Relaxed structures: Hf2ZrTiN4

In Hf2ZrTiN4, every Zr atom was replaced by V or Ta. Each began in the structure of Hf2ZrTiN4, and the atoms and the lattice relaxed within its symmetry.

Hf2VTiN4 (Cmmm), held on the lattice of Hf2ZrTiN4, spin-polarized, relaxed in PBEsol (GPAW):
{"group": "Cmmm", "cell": {"a": 6.29, "b": 8.898, "c": 3.153}, "sites": [["Hf", "4e", 0.25, 0.25, 0], ["N", "4g", 0.2479, 0.5, 0], ["N", "4j", 0, 0.2515, 0.5], ["Ti", "2c", 0, 0.5, 0.5], ["V", "2d", 0, 0, 0.5]]}
